Relaxed structures from a DFT study of Si on C's site in C (Fd-3m); neutral

They can include metastable forms, forms that only their symmetry keeps from distorting, and reference structures, such as a clean host or a free molecule. Many lattices were held, and may come from another functional.

A supercell with the defect (63 C and 1 Si atoms), relaxed in r2SCAN:
64
Lattice="0 0 7.1222 0 -7.1222 0 7.1222 0 0" pbc="T T T"
Si 0.446 -6.678 0.444
C 4.007 -6.678 0.444
C 2.255 -4.868 0.432
C 0.446 -3.117 0.444
C 4.007 -3.117 0.444
C 5.759 -1.365 0.432
C 5.759 -4.868 0.456
C 2.255 -1.365 0.456
C 3.12 -5.786 1.337
C 1.335 -4 1.337
C 4.88 -3.99 1.333
C 3.131 -2.241 1.333
C 6.676 -2.23 1.337
C 4.891 -0.445 1.337
C 6.576 -5.685 1.437
C 1.435 -0.545 1.437
C 4.004 -4.896 2.227
C 2.228 -3.12 2.227
C 5.786 -3.113 2.227
C 4.01 -1.338 2.227
C 2.255 -6.69 2.254
C 5.759 -6.666 2.254
C 0.434 -4.868 2.254
C 0.458 -1.365 2.254
C 1.335 -5.786 3.122
C 4.88 -5.789 3.133
C 3.114 -4.007 3.116
C 6.679 -3.99 3.133
C 1.332 -2.241 3.133
C 4.897 -2.224 3.116
C 3.131 -0.442 3.133
C 6.676 -0.445 3.122
C 0.446 -6.678 4.006
C 4.007 -6.678 4.005
C 2.228 -4.896 4.002
C 5.786 -4.896 4.009
C 0.446 -3.117 4.005
C 4.007 -3.117 4.005
C 2.228 -1.338 4.009
C 5.786 -1.338 4.002
C 3.131 -5.789 4.881
C 6.676 -5.786 4.892
C 1.332 -3.99 4.881
C 4.897 -4.007 4.898
C 3.114 -2.224 4.898
C 6.679 -2.241 4.881
C 1.335 -0.445 4.892
C 4.88 -0.442 4.881
C 2.255 -6.666 5.757
C 5.759 -6.69 5.757
C 0.458 -4.868 5.757
C 4.01 -4.896 5.784
C 2.228 -3.113 5.784
C 5.786 -3.12 5.784
C 0.434 -1.365 5.757
C 4.004 -1.338 5.784
C 1.435 -5.685 6.577
C 6.576 -0.545 6.577
C 4.891 -5.786 6.678
C 3.131 -3.99 6.681
C 6.676 -4 6.678
C 1.335 -2.23 6.678
C 4.88 -2.241 6.681
C 3.12 -0.445 6.678

A supercell with the defect (215 C and 1 Si atoms), relaxed in r2SCAN:
216
Lattice="0 0 10.6834 0 -10.6834 0 10.6834 0 0" pbc="T T T"
Si 0.445 -10.238 0.445
C 4.012 -10.238 0.445
C 7.562 -10.238 0.445
C 5.787 -8.456 0.445
C 2.26 -8.424 0.433
C 0.445 -6.672 0.445
C 4.018 -6.665 0.443
C 7.555 -6.665 0.447
C 2.228 -4.897 0.445
C 5.787 -4.897 0.445
C 9.346 -4.897 0.445
C 0.445 -3.122 0.445
C 4.018 -3.128 0.447
C 7.556 -3.128 0.443
C 9.314 -1.369 0.433
C 5.787 -1.337 0.445
C 9.314 -8.424 0.458
C 2.26 -1.369 0.457
C 3.126 -9.347 1.336
C 6.674 -9.346 1.337
C 1.336 -7.557 1.336
C 4.899 -7.564 1.336
C 8.434 -7.544 1.336
C 3.119 -5.784 1.336
C 6.672 -5.781 1.336
C 10.236 -5.783 1.337
C 1.337 -4.01 1.337
C 4.902 -4.011 1.336
C 8.454 -4.009 1.336
C 3.14 -2.249 1.336
C 6.674 -2.229 1.336
C 10.237 -2.236 1.336
C 4.9 -0.447 1.337
C 8.448 -0.446 1.336
C 10.134 -9.244 1.439
C 1.439 -0.549 1.439
C 5.787 -10.238 2.228
C 4.01 -8.456 2.227
C 7.558 -8.453 2.231
C 2.227 -6.674 2.227
C 5.786 -6.675 2.227
C 9.343 -6.667 2.231
C 0.445 -4.897 2.228
C 4.009 -4.898 2.227
C 7.565 -4.896 2.227
C 2.231 -3.126 2.23
C 5.788 -3.118 2.227
C 9.347 -3.12 2.227
C 4.016 -1.34 2.23
C 7.564 -1.337 2.227
C 2.26 -10.251 2.259
C 9.314 -10.226 2.259
C 0.433 -8.424 2.259
C 0.458 -1.369 2.259
C 1.336 -9.347 3.126
C 4.899 -9.347 3.12
C 8.434 -9.348 3.14
C 3.116 -7.567 3.116
C 6.673 -7.564 3.119
C 10.238 -7.544 3.14
C 1.336 -5.784 3.12
C 4.896 -5.787 3.117
C 8.455 -5.783 3.119
C 3.119 -4.01 3.119
C 6.677 -4.006 3.117
C 10.238 -4.009 3.12
C 1.335 -2.249 3.14
C 4.901 -2.229 3.119
C 8.457 -2.226 3.116
C 3.14 -0.445 3.14
C 6.674 -0.446 3.12
C 10.237 -0.446 3.126
C 0.445 -10.238 4.012
C 4.018 -10.24 4.018
C 7.555 -10.236 4.018
C 2.227 -8.456 4.01
C 5.786 -8.456 4.009
C 9.343 -8.453 4.016
C 0.443 -6.665 4.018
C 4.007 -6.677 4.007
C 7.566 -6.675 4.008
C 2.228 -4.898 4.009
C 5.787 -4.897 4.007
C 9.346 -4.896 4.009
C 0.447 -3.128 4.018
C 4.008 -3.118 4.008
C 7.567 -3.116 4.007
C 2.231 -1.34 4.016
C 5.788 -1.337 4.009
C 9.347 -1.337 4.01
C 3.119 -9.347 4.899
C 6.672 -9.348 4.902
C 10.236 -9.346 4.9
C 1.336 -7.564 4.899
C 4.896 -7.566 4.897
C 8.455 -7.564 4.901
C 3.117 -5.787 4.897
C 6.676 -5.786 4.897
C 10.238 -5.781 4.902
C 1.336 -4.011 4.902
C 4.897 -4.007 4.897
C 8.456 -4.006 4.897
C 3.119 -2.229 4.901
C 6.677 -2.227 4.897
C 10.238 -2.229 4.899
C 1.337 -0.447 4.9
C 4.902 -0.445 4.902
C 8.454 -0.446 4.899
C 2.228 -10.238 5.787
C 5.787 -10.238 5.787
C 9.346 -10.238 5.787
C 0.445 -8.456 5.787
C 4.009 -8.456 5.786
C 7.565 -8.456 5.788
C 2.228 -6.675 5.786
C 5.787 -6.676 5.787
C 9.346 -6.675 5.788
C 0.445 -4.897 5.787
C 4.007 -4.897 5.787
C 7.567 -4.897 5.787
C 2.228 -3.118 5.788
C 5.787 -3.117 5.787
C 9.346 -3.118 5.786
C 0.445 -1.337 5.787
C 4.009 -1.337 5.788
C 7.565 -1.337 5.786
C 1.337 -9.346 6.674
C 4.902 -9.348 6.672
C 8.454 -9.347 6.674
C 3.119 -7.564 6.673
C 6.677 -7.566 6.677
C 10.238 -7.564 6.674
C 1.336 -5.781 6.672
C 4.897 -5.786 6.676
C 8.456 -5.787 6.677
C 3.117 -4.006 6.677
C 6.676 -4.007 6.676
C 10.238 -4.011 6.672
C 1.336 -2.229 6.674
C 4.896 -2.227 6.677
C 8.455 -2.229 6.673
C 3.119 -0.446 6.674
C 6.672 -0.445 6.672
C 10.236 -0.447 6.674
C 0.445 -10.238 7.562
C 4.018 -10.236 7.555
C 7.556 -10.24 7.555
C 2.231 -8.453 7.558
C 5.788 -8.456 7.565
C 9.347 -8.456 7.564
C 0.447 -6.665 7.555
C 4.008 -6.675 7.566
C 7.567 -6.677 7.567
C 2.228 -4.896 7.565
C 5.787 -4.897 7.566
C 9.346 -4.898 7.565
C 0.443 -3.128 7.555
C 4.007 -3.116 7.567
C 7.566 -3.118 7.566
C 2.227 -1.337 7.564
C 5.786 -1.337 7.565
C 9.343 -1.34 7.558
C 3.14 -9.348 8.434
C 10.237 -9.347 8.448
C 1.335 -7.543 8.434
C 10.238 -2.249 8.434
C 1.336 -0.446 8.448
C 8.434 -0.445 8.434
C 6.674 -9.347 8.454
C 4.901 -7.564 8.455
C 8.457 -7.567 8.457
C 3.119 -5.783 8.455
C 6.677 -5.787 8.457
C 10.238 -5.784 8.454
C 1.336 -4.009 8.454
C 4.896 -4.006 8.457
C 8.455 -4.01 8.455
C 3.116 -2.226 8.457
C 6.673 -2.229 8.455
C 4.899 -0.446 8.454
C 9.314 -10.251 9.314
C 2.26 -10.226 9.314
C 5.787 -10.238 9.346
C 4.016 -8.453 9.343
C 7.564 -8.456 9.347
C 0.458 -8.424 9.314
C 2.231 -6.667 9.343
C 5.788 -6.675 9.346
C 9.347 -6.674 9.347
C 0.445 -4.897 9.346
C 4.009 -4.896 9.346
C 7.565 -4.898 9.346
C 2.227 -3.12 9.346
C 5.786 -3.118 9.346
C 9.343 -3.126 9.343
C 0.433 -1.369 9.314
C 4.01 -1.337 9.346
C 7.558 -1.34 9.343
C 1.439 -9.244 10.134
C 10.134 -0.549 10.134
C 4.9 -9.346 10.237
C 8.448 -9.347 10.238
C 6.674 -7.564 10.238
C 10.237 -7.557 10.238
C 3.14 -7.543 10.238
C 1.337 -5.783 10.237
C 4.902 -5.781 10.238
C 8.454 -5.784 10.238
C 3.119 -4.009 10.238
C 6.672 -4.011 10.238
C 10.236 -4.01 10.237
C 1.336 -2.236 10.238
C 4.899 -2.229 10.238
C 8.434 -2.249 10.238
C 3.126 -0.446 10.238
C 6.674 -0.447 10.237

A supercell with the defect (63 C and 1 Si atoms), relaxed in HSE06 with r2SCAN's correction to the forces for the k-mesh:
64
Lattice="0 0 7.0868 0 -7.0868 0 7.0868 0 0" pbc="T T T"
Si 0.444 -6.644 0.442
C 3.987 -6.645 0.442
C 2.245 -4.844 0.431
C 0.444 -3.101 0.442
C 3.987 -3.101 0.442
C 5.729 -1.359 0.431
C 5.729 -4.844 0.453
C 2.245 -1.359 0.453
C 3.104 -5.757 1.33
C 1.328 -3.981 1.33
C 4.855 -3.969 1.327
C 3.116 -2.23 1.327
C 6.643 -2.219 1.33
C 4.867 -0.442 1.33
C 6.539 -5.653 1.433
C 1.432 -0.546 1.433
C 2.245 -6.656 2.243
C 5.729 -6.634 2.243
C 3.984 -4.871 2.216
C 0.433 -4.844 2.243
C 2.217 -3.104 2.216
C 5.757 -3.098 2.216
C 0.455 -1.359 2.243
C 3.99 -1.331 2.216
C 1.328 -5.757 3.106
C 4.855 -5.76 3.117
C 3.099 -3.986 3.1
C 6.645 -3.969 3.117
C 1.325 -2.23 3.117
C 4.872 -2.213 3.1
C 3.116 -0.44 3.117
C 6.643 -0.442 3.106
C 0.444 -6.645 3.985
C 3.987 -6.645 3.986
C 2.217 -4.871 3.982
C 5.757 -4.871 3.988
C 0.444 -3.101 3.986
C 3.987 -3.101 3.985
C 2.217 -1.331 3.988
C 5.757 -1.331 3.982
C 3.116 -5.76 4.857
C 6.643 -5.757 4.868
C 1.325 -3.969 4.857
C 4.872 -3.986 4.874
C 3.099 -2.213 4.874
C 6.645 -2.23 4.857
C 1.328 -0.442 4.868
C 4.855 -0.44 4.857
C 5.729 -6.656 5.728
C 2.245 -6.634 5.728
C 0.455 -4.844 5.728
C 0.433 -1.359 5.728
C 3.99 -4.871 5.755
C 2.217 -3.098 5.755
C 5.757 -3.104 5.755
C 3.984 -1.331 5.755
C 1.432 -5.654 6.541
C 6.54 -0.546 6.541
C 4.867 -5.757 6.644
C 3.116 -3.969 6.647
C 6.643 -3.981 6.644
C 1.328 -2.218 6.644
C 4.855 -2.23 6.647
C 3.104 -0.442 6.644

A supercell with the defect (63 C and 1 Si atoms), relaxed in PBEsol with r2SCAN's correction to the forces for the k-mesh:
64
Lattice="0 0 7.1099 0 -7.1099 0 7.1099 0 0" pbc="T T T"
Si 0.445 -6.666 0.444
C 4 -6.666 0.443
C 2.252 -4.859 0.432
C 0.445 -3.111 0.443
C 4 -3.111 0.443
C 5.748 -1.364 0.432
C 5.748 -4.859 0.455
C 2.252 -1.364 0.455
C 3.114 -5.776 1.334
C 1.333 -3.994 1.334
C 4.871 -3.982 1.332
C 3.126 -2.237 1.332
C 6.664 -2.226 1.334
C 4.882 -0.444 1.334
C 6.559 -5.67 1.44
C 1.438 -0.549 1.439
C 3.997 -4.887 2.223
C 2.225 -3.115 2.223
C 5.776 -3.108 2.223
C 4.003 -1.336 2.223
C 2.252 -6.678 2.251
C 5.748 -6.655 2.251
C 0.434 -4.859 2.251
C 0.456 -1.364 2.251
C 1.333 -5.776 3.116
C 4.871 -5.778 3.128
C 3.109 -3.999 3.111
C 6.667 -3.982 3.128
C 1.33 -2.238 3.128
C 4.888 -2.22 3.111
C 3.126 -0.441 3.128
C 6.664 -0.444 3.116
C 0.445 -6.666 3.998
C 4 -6.666 3.999
C 2.225 -4.887 3.995
C 5.776 -4.887 4.002
C 0.445 -3.111 3.999
C 4 -3.111 3.998
C 2.225 -1.336 4.002
C 5.776 -1.336 3.995
C 3.126 -5.778 4.872
C 6.664 -5.776 4.884
C 1.33 -3.982 4.872
C 4.888 -3.999 4.89
C 3.109 -2.22 4.89
C 6.667 -2.237 4.872
C 1.333 -0.444 4.884
C 4.871 -0.441 4.872
C 2.252 -6.655 5.746
C 5.748 -6.678 5.746
C 0.456 -4.859 5.746
C 0.434 -1.364 5.746
C 4.003 -4.887 5.774
C 2.225 -3.108 5.774
C 5.776 -3.115 5.774
C 3.997 -1.336 5.774
C 1.438 -5.67 6.561
C 6.559 -0.549 6.561
C 4.882 -5.776 6.666
C 3.126 -3.982 6.669
C 6.664 -3.994 6.666
C 1.333 -2.226 6.666
C 4.871 -2.238 6.669
C 3.114 -0.444 6.666
